Relaxed structures: In5AlAs6

In In5AlAs6, one Al atom in 4 was replaced by Zn, Ga or Sn. All runs used one cell of 48 atoms, in which the atoms and the lattice relaxed.

In5AlAs6 (C2), relaxed in r2SCAN (our DFT code):
{"group": "C2", "cell": {"a": 6.028, "b": 18.1, "c": 6.032, "beta": 90.02}, "sites": [["Al", "2b", 0, 0.5, 0.5], ["As", "4c", 0.2389, 0.5787, 0.7371], ["As", "4c", 0.239, 0.4213, 0.2631], ["As", "4c", 0.2499, 0.25, 0.7544], ["In", "2a", 0, 0.3365, 0], ["In", "2a", 0, 0.6635, 0], ["In", "2a", 0, 0.9999, 0], ["In", "2b", 0, 0.1655, 0.5], ["In", "2b", 0, 0.8344, 0.5]]}

In5AlAs6 (C2), relaxed in PBEsol (our DFT code):
{"group": "C2", "cell": {"a": 5.999, "b": 18.086, "c": 6.023, "beta": 90.05}, "sites": [["Al", "2b", 0, 0.5, 0.5], ["As", "4c", 0.2396, 0.5789, 0.7375], ["As", "4c", 0.2397, 0.4212, 0.2627], ["As", "4c", 0.2499, 0.2501, 0.7545], ["In", "2a", 0, 0.3366, 0], ["In", "2a", 0, 0.6634, 0], ["In", "2a", 0, 0.9999, 0], ["In", "2b", 0, 0.1656, 0.5], ["In", "2b", 0, 0.8341, 0.5]]}

In5AlAs6 (C2), relaxed in r2SCANh (VASP):
{"group": "C2", "cell": {"a": 6.014, "b": 18.009, "c": 6.008, "beta": 90.01}, "sites": [["Al", "2b", 0, 0.4999, 0.5], ["As", "4c", 0.239, 0.5788, 0.7372], ["As", "4c", 0.2393, 0.4213, 0.2629], ["As", "4c", 0.2498, 0.25, 0.7544], ["In", "2a", 0, 0, 0], ["In", "2a", 0, 0.3366, 0], ["In", "2a", 0, 0.6635, 0], ["In", "2b", 0, 0.1655, 0.5], ["In", "2b", 0, 0.8343, 0.5]]}

In5AlAs6 (C2), relaxed in HSE06 (our DFT code):
{"group": "C2", "cell": {"a": 6.032, "b": 18.091, "c": 6.032, "beta": 90.01}, "sites": [["Al", "2b", 0, 0.5, 0.5], ["As", "4c", 0.2392, 0.4211, 0.2625], ["As", "4c", 0.2393, 0.5788, 0.7374], ["As", "4c", 0.2499, 0.75, 0.2458], ["In", "2a", 0, 0, 0], ["In", "2a", 0, 0.3364, 0], ["In", "2a", 0, 0.6636, 0], ["In", "2b", 0, 0.1656, 0.5], ["In", "2b", 0, 0.8345, 0.5]]}

Zn substituting for Al in In5AlAs6 (C2), 1 in 4, relaxed in r2SCAN (our DFT code):
48
Lattice="3.0187 -9.0351 6.0289 3.0187 9.0351 6.0289 -12.0713 0 -0.0017" pbc="T T T"
As -7.611 -1.413 1.586
As -1.57 -1.424 1.581
As -10.495 1.416 1.585
As -4.466 1.419 1.583
In -6.037 -2.976 2.983
In 0.002 -2.976 3.045
Zn -9.053 0.002 3.013
Al -3.017 -0.002 3.014
In -6.043 2.978 3.036
In 0.008 2.978 2.992
As -4.464 -1.424 4.446
As 1.576 -1.413 4.442
As -7.611 1.416 4.441
As -1.569 1.419 4.445
As -7.54 -4.497 4.539
As -1.522 -4.525 4.548
As -4.52 4.517 4.545
As 1.515 4.503 4.543
In 3.02 -9.005 6.035
In -6.063 -6.085 6.032
In -0.002 -6.081 6.028
In -3.026 -2.96 6.035
In 2.998 -2.943 6.018
In -6.036 0.03 6.021
In 0.002 -0.028 6.023
In -9.025 2.95 6.022
In -3.014 2.954 6.028
In -6.014 6.092 6.039
In 0.01 6.075 6.021
In -3.018 9.007 6.033
As -4.531 -4.532 7.513
As 1.504 -4.518 7.512
As -7.548 4.538 7.516
As -1.494 4.51 7.509
As -7.603 -1.426 7.599
As -1.588 -1.423 7.622
As -4.454 1.427 7.624
As 1.577 1.419 7.599
In -6.034 -2.993 9.042
In 0.001 -2.988 9.043
Al 3.025 0 9.026
In -6.034 3.01 9.042
In 0.001 2.974 9.043
Al -3.022 0 9.06
As -4.466 -1.426 10.485
As 1.591 -1.423 10.464
As -1.574 1.419 10.487
As 4.456 1.427 10.461

Zn substituting for Al in In5AlAs6 (C2), 1 in 4, relaxed in PBEsol (our DFT code):
48
Lattice="3.008 -9.0048 6.0076 3.008 9.0048 6.0076 -12.0255 0 -0.0032" pbc="T T T"
As -7.587 -1.403 1.585
As -1.56 -1.423 1.573
As -10.45 1.406 1.584
As -4.454 1.417 1.575
In -6.015 -2.966 2.97
In 0.004 -2.966 3.035
Zn -9.018 0.003 3.001
Al -3.006 -0.002 3.003
In -6.021 2.97 3.026
In 0.01 2.97 2.979
As -4.452 -1.423 4.432
As 1.576 -1.403 4.42
As -7.587 1.406 4.418
As -1.557 1.417 4.43
As -7.51 -4.481 4.523
As -1.515 -4.51 4.532
As -4.503 4.501 4.529
As 1.51 4.486 4.527
In 3.011 -8.973 6.015
In -6.041 -6.065 6.01
In -0.002 -6.062 6.007
In -3.015 -2.95 6.013
In 2.985 -2.932 5.995
In -6.014 0.032 5.998
In 0.005 -0.029 6
In -8.987 2.939 5.999
In -3.001 2.943 6.006
In -5.988 6.073 6.017
In 0.012 6.055 5.999
In -3.008 8.976 6.013
As -4.513 -4.519 7.485
As 1.5 -4.503 7.484
As -7.518 4.523 7.487
As -1.489 4.495 7.481
As -7.569 -1.424 7.567
As -1.577 -1.421 7.591
As -4.44 1.425 7.594
As 1.568 1.417 7.568
In -6.01 -2.985 9.009
In 0.002 -2.98 9.01
Al -3.01 0 9.027
Al 3.015 0 8.993
In -6.01 3.005 9.009
In 0.002 2.968 9.01
As 1.582 -1.421 10.429
As 4.445 1.425 10.427
As -4.452 -1.424 10.45
As -1.564 1.417 10.452

Zn substituting for Al in In5AlAs6 (C2), 1 in 4, relaxed in HSE06 (our DFT code):
48
Lattice="3.0256 -9.0519 6.0371 3.0256 9.0519 6.0371 -12.0571 0 -0.0228" pbc="T T T"
As -7.592 -1.429 1.566
As -1.565 -1.432 1.577
As -10.49 1.422 1.557
As -4.461 1.419 1.574
In -6.022 -2.979 2.973
In 0.005 -2.979 3.047
Zn -9.037 0.011 2.999
Al -3.009 0.002 3.01
In -6.028 2.99 3.028
In 0.011 2.99 2.992
As -4.452 -1.432 4.443
As -7.584 1.422 4.441
As -1.556 1.419 4.446
As -7.522 -4.508 4.526
As -1.514 -4.54 4.548
As 1.575 -1.429 4.454
As -4.503 4.521 4.537
As 1.521 4.507 4.547
In 3.025 -9.02 6.04
In -6.047 -6.088 6.022
In 0.007 -6.089 6.031
In -3.013 -2.962 6.033
In 3.002 -2.948 6.027
In -6.017 0.032 6.017
In 0.011 -0.027 6.027
In -9.001 2.964 6.012
In -2.999 2.963 6.026
In -5.994 6.104 6.03
In 0.022 6.09 6.024
In -3.003 9.025 6.03
As -4.512 -4.545 7.51
As 1.512 -4.53 7.52
As -7.526 4.544 7.508
As -1.477 4.512 7.509
As -7.58 -1.435 7.588
As -1.574 -1.431 7.622
As -4.437 1.428 7.619
As 1.585 1.419 7.601
In -6.011 -2.994 9.036
In 0.017 -2.986 9.047
Al 3.037 0.006 9.033
In -6.011 3.022 9.036
In 0.017 2.983 9.047
Al -3.003 0.006 9.061
As -4.443 -1.435 10.483
As 1.608 -1.431 10.472
As -1.551 1.419 10.494
As 4.471 1.428 10.475

Ga substituting for Al in In5AlAs6 (C2), 1 in 4, relaxed in r2SCAN (our DFT code):
48
Lattice="3.0152 -9.0505 6.0324 3.0152 9.0505 6.0324 -12.0572 0 -0.0018" pbc="T T T"
In -6.029 0.002 0
In 0.001 0 0
As -7.601 -1.429 1.583
As -1.574 -1.425 1.585
As -10.484 1.427 1.584
As -4.454 1.424 1.585
In -6.028 -2.996 3.018
In 0.001 -2.996 3.013
Ga -9.042 0 3.015
Al -3.014 0 3.016
In -6.028 2.998 3.013
In 0 2.998 3.018
As -4.453 -1.425 4.446
As 1.573 -1.429 4.448
As -7.6 1.427 4.445
As -1.574 1.424 4.446
As -1.505 -4.525 4.55
As -4.521 4.525 4.55
As -7.534 -4.528 4.55
As 1.507 4.526 4.551
In -6.025 -6.092 6.032
In 0.001 -6.091 6.031
In -9.04 -2.96 6.031
In -3.012 -2.959 6.031
In -6.028 0 6.031
In 0.001 0.002 6.031
In -3.014 2.96 6.032
In 3.012 2.959 6.032
In -6.03 6.091 6.031
In 0 6.092 6.032
As -4.52 -4.525 7.512
As 1.508 -4.526 7.514
As -7.536 4.523 7.511
As -1.507 4.525 7.514
As -7.601 -1.425 7.617
As -1.572 -1.425 7.617
As -4.454 1.424 7.618
As 1.574 1.424 7.619
In -6.027 -2.996 9.047
In 0.001 -2.996 9.048
Al -3.013 0 9.047
Al 3.016 0 9.048
In -6.027 2.998 9.047
In 0.001 2.999 9.048
As -4.453 -1.425 10.477
As 1.575 -1.425 10.478
As -1.571 1.424 10.476
As 4.457 1.424 10.478

Ga substituting for Al in In5AlAs6 (C2), 1 in 4, relaxed in PBEsol (our DFT code):
48
Lattice="3.0029 -9.0436 6.0236 3.0029 9.0436 6.0236 -12.0009 0 -0.0054" pbc="T T T"
In -6.002 0.002 -0.001
In 0.002 0.001 0.001
As -7.564 -1.429 1.578
As -1.562 -1.427 1.58
As -10.437 1.426 1.578
As -4.438 1.425 1.58
In -6 -2.995 3.011
In 0.002 -2.995 3.009
Ga -8.999 0 3.007
Al -2.999 0.001 3.01
In -5.999 3 3.007
In 0.002 3 3.013
As -4.436 -1.427 4.44
As 1.566 -1.429 4.442
As -7.562 1.426 4.436
As -1.56 1.425 4.44
As -7.497 -4.525 4.542
As -1.496 -4.522 4.543
As -4.498 4.52 4.542
As 1.502 4.522 4.545
In -5.995 -6.088 6.02
In 0.003 -6.087 6.022
In -8.996 -2.956 6.018
In -2.997 -2.955 6.021
In -5.999 0.001 6.018
In 0.004 0.002 6.021
In -2.997 2.956 6.021
In 3 2.956 6.023
In -5.999 6.087 6.019
In 0.002 6.089 6.022
As -4.497 -4.522 7.498
As 1.503 -4.524 7.501
As -7.498 4.519 7.496
As -1.498 4.522 7.5
As -7.56 -1.428 7.6
As -1.558 -1.428 7.602
As -4.436 1.425 7.602
As 1.565 1.426 7.606
In -5.996 -2.996 9.031
In 0.004 -2.997 9.033
Al -2.996 0.001 9.032
Al 3.004 0.001 9.035
In -5.996 3 9.031
In 0.004 3.002 9.033
As -4.433 -1.428 10.461
As 1.566 -1.428 10.464
As -1.557 1.426 10.461
As 4.444 1.425 10.465

Ga substituting for Al in In5AlAs6 (C2), 1 in 4, relaxed in r2SCANh (VASP):
48
Lattice="3.0082 -9.0047 6.0067 3.0082 9.0047 6.0067 -12.0341 0 0.0007" pbc="T T T"
In -6.018 0.001 0.001
In 0.001 -0.001 0.001
As -7.587 -1.422 1.577
As -1.571 -1.419 1.578
As -10.466 1.422 1.578
As -4.448 1.418 1.579
In -6.018 -2.982 3.006
In 0.001 -2.982 3.001
Ga -9.026 0.003 3.004
Al -3.009 0.001 3.004
In -6.017 2.984 3.001
In -0.001 2.984 3.006
As -4.447 -1.419 4.429
As 1.569 -1.422 4.43
As -7.585 1.422 4.43
As -1.57 1.418 4.428
As -7.52 -4.504 4.533
As -1.503 -4.502 4.531
As -4.512 4.502 4.532
As 1.504 4.503 4.532
In -6.014 -6.061 6.007
In 0 -6.061 6.006
In -9.024 -2.946 6.008
In -3.008 -2.945 6.007
In -6.018 -0.001 6.007
In 0.001 0.001 6.006
In -3.009 2.944 6.008
In 3.005 2.944 6.007
In -6.02 6.059 6.007
In -0.002 6.06 6.007
As -4.513 -4.501 7.482
As 1.503 -4.503 7.482
As -7.523 4.5 7.482
As -1.506 4.503 7.482
As -7.587 -1.419 7.586
As -1.57 -1.418 7.585
As -4.449 1.418 7.586
As 1.568 1.418 7.587
In -6.018 -2.982 9.011
In -0.001 -2.982 9.01
Al -3.009 0 9.01
Al 3.008 0 9.01
In -6.018 2.983 9.011
In -0.001 2.985 9.01
As -4.448 -1.419 10.435
As 1.569 -1.418 10.435
As -1.569 1.418 10.434
As 4.448 1.418 10.434

Ga substituting for Al in In5AlAs6 (C2), 1 in 4, relaxed in HSE06 (our DFT code):
48
Lattice="3.0161 -9.0467 6.0324 3.0161 9.0467 6.0324 -12.0662 0 0.001" pbc="T T T"
In -6.033 0.001 0
In 0 0 0
As -7.604 -1.432 1.581
As -1.574 -1.426 1.583
As -10.496 1.431 1.582
As -4.46 1.426 1.584
In -6.033 -2.995 3.019
In -0.001 -2.995 3.014
Ga -9.05 0 3.017
Al -3.017 0.001 3.017
In -6.033 2.997 3.015
In -0.001 2.997 3.018
As -4.459 -1.426 4.45
As -1.574 1.426 4.449
As 1.571 -1.432 4.452
As -7.604 1.431 4.452
As -7.541 -4.525 4.551
As -1.508 -4.523 4.55
As -4.524 4.523 4.55
As 1.508 4.524 4.55
In -6.031 -6.087 6.033
In 0 -6.087 6.032
In -9.048 -2.962 6.034
In -3.016 -2.96 6.033
In -6.033 0 6.033
In -0.001 0.001 6.033
In -3.017 2.96 6.034
In 3.014 2.96 6.033
In -6.035 6.085 6.032
In -0.001 6.087 6.033
As -4.525 -4.523 7.516
As 1.506 -4.524 7.515
As -7.543 4.522 7.516
As -1.509 4.523 7.515
As -7.607 -1.427 7.617
As -1.574 -1.426 7.617
As -4.461 1.426 7.618
As 1.572 1.426 7.617
In -6.034 -2.995 9.049
In -0.001 -2.994 9.049
Al -3.017 0.001 9.05
Al 3.016 0.001 9.048
In -6.034 2.996 9.049
In -0.001 2.997 9.049
As -4.461 -1.427 10.482
As 1.573 -1.426 10.481
As -1.573 1.426 10.481
As 4.459 1.426 10.48

Sn substituting for Al in In5AlAs6 (C2), 1 in 4, relaxed in r2SCAN (our DFT code):
48
Lattice="3.033 -9.101 6.0665 3.033 9.101 6.0665 -12.1262 0 -0.0029" pbc="T T T"
As -7.555 -1.523 1.495
As -10.64 1.528 1.505
As -1.592 -1.434 1.596
As -4.466 1.426 1.586
In -6.019 -3.044 3.045
In -0.043 -3.044 3.019
Sn -9.094 0.002 3.031
Al -3.031 -0.001 3.032
In -6.016 3.047 2.993
In -0.046 3.047 3.071
As -4.47 -1.434 4.469
As -1.596 1.426 4.478
As -1.531 -4.565 4.584
As -7.579 -4.545 4.56
As 1.493 -1.523 4.569
As -7.548 1.528 4.556
As -4.526 4.55 4.568
As 1.516 4.557 4.578
In -6.035 -6.091 6.03
In -6.089 6.089 6.025
In 0.004 -6.126 6.059
In -9.066 -3.012 6.103
In -3.027 -2.973 6.067
In -6.016 -0.02 6.099
In -0.044 0.022 6.109
In -3.033 2.975 6.072
In 3.006 3.01 6.101
In -0.002 6.128 6.064
As -1.498 4.536 7.547
As 1.498 -4.551 7.563
As -4.545 -4.544 7.553
As -7.576 4.556 7.568
As -7.634 -1.435 7.657
As -1.606 -1.433 7.68
As -4.463 1.437 7.68
As 1.584 1.428 7.66
In -6.061 -3.015 9.097
In 0.002 -2.993 9.099
Al -3.036 0 9.116
Al 3.04 0 9.081
In -6.061 3.009 9.097
In 0.002 3.004 9.099
As -4.488 -1.435 10.538
As 1.61 -1.433 10.518
As -1.58 1.428 10.537
As 4.468 1.437 10.518
In 0.048 0.022 12.088
In 6.02 -0.02 12.098

Sn substituting for Al in In5AlAs6 (C2), 1 in 4, relaxed in PBEsol (our DFT code):
48
Lattice="3.0238 -9.0742 6.0461 3.0238 9.0742 6.0461 -12.0815 0 -0.0067" pbc="T T T"
As -7.525 -1.522 1.487
As -10.602 1.525 1.496
As -1.583 -1.433 1.587
As -4.452 1.424 1.578
In -5.998 -3.036 3.037
In -0.039 -3.036 3.004
Sn -9.059 0.002 3.017
Al -3.019 -0.001 3.021
In -5.994 3.041 2.98
In -0.043 3.041 3.061
As -7.551 -4.537 4.544
As -4.455 -1.433 4.454
As -1.585 1.424 4.463
As -7.517 1.525 4.539
As -1.521 -4.55 4.567
As 1.488 -1.522 4.554
As -4.509 4.536 4.552
As 1.512 4.545 4.563
In -6.007 -6.074 6.009
In 0.006 -6.107 6.038
In -3.013 -2.964 6.043
In -3.019 2.967 6.05
In -6.067 6.073 6.002
In -0.001 6.11 6.044
In -9.028 -3.002 6.079
In -5.994 -0.021 6.074
In -0.039 0.025 6.085
In 2.994 3 6.079
As -4.525 -4.529 7.525
As 1.495 -4.538 7.535
As -7.544 4.538 7.537
As -1.493 4.524 7.52
As -7.601 -1.433 7.627
As -1.591 -1.433 7.647
As -4.449 1.435 7.646
As 1.576 1.427 7.634
In -6.036 -3.007 9.063
In 0.005 -2.987 9.067
Al -3.02 0 9.079
Al 3.03 0 9.054
In -6.036 3 9.063
In 0.005 3.002 9.067
As -4.471 -1.433 10.499
As 1.601 -1.433 10.487
As -1.566 1.427 10.499
As 4.459 1.435 10.487
In 0.049 0.025 12.048
In 6.004 -0.021 12.059

Sn substituting for Al in In5AlAs6 (C2), 1 in 4, relaxed in HSE06 (our DFT code):
48
Lattice="3.0329 -9.0969 6.0662 3.0329 9.0969 6.0662 -12.1349 0 0.0016" pbc="T T T"
As -7.564 -1.52 1.5
As -10.644 1.526 1.511
As -1.592 -1.435 1.594
As -4.473 1.428 1.586
In -6.026 -3.042 3.048
In -0.042 -3.042 3.019
Sn -9.102 0.001 3.034
Al -3.034 0 3.034
In -6.023 3.044 2.997
In -0.045 3.044 3.071
As -4.477 -1.435 4.473
As -1.596 1.428 4.481
As -1.532 -4.561 4.584
As -7.586 -4.544 4.563
As 1.496 -1.52 4.567
As -7.559 1.526 4.558
As -4.532 4.548 4.57
As 1.516 4.556 4.577
In -6.041 -6.088 6.034
In -6.095 6.085 6.028
In 0.002 -6.122 6.06
In -9.075 -3.012 6.107
In -3.031 -2.974 6.068
In -6.024 -0.021 6.101
In -0.044 0.021 6.109
In -3.037 2.975 6.074
In 3.006 3.009 6.099
In -0.004 6.123 6.065
As -1.503 4.536 7.55
As -4.551 -4.541 7.557
As 1.497 -4.549 7.563
As -7.584 4.553 7.572
As -7.641 -1.436 7.658
As -1.606 -1.434 7.678
As -4.472 1.439 7.678
As 1.58 1.431 7.658
In -6.069 -3.013 9.101
In -0.001 -2.993 9.1
Al -3.041 0.001 9.117
Al 3.038 0.001 9.083
In -6.069 3.006 9.101
In -0.001 3.004 9.1
As -4.496 -1.436 10.543
As 1.604 -1.434 10.522
As -1.582 1.431 10.541
As 4.47 1.439 10.522
In 0.042 0.021 12.091
In 6.022 -0.021 12.099
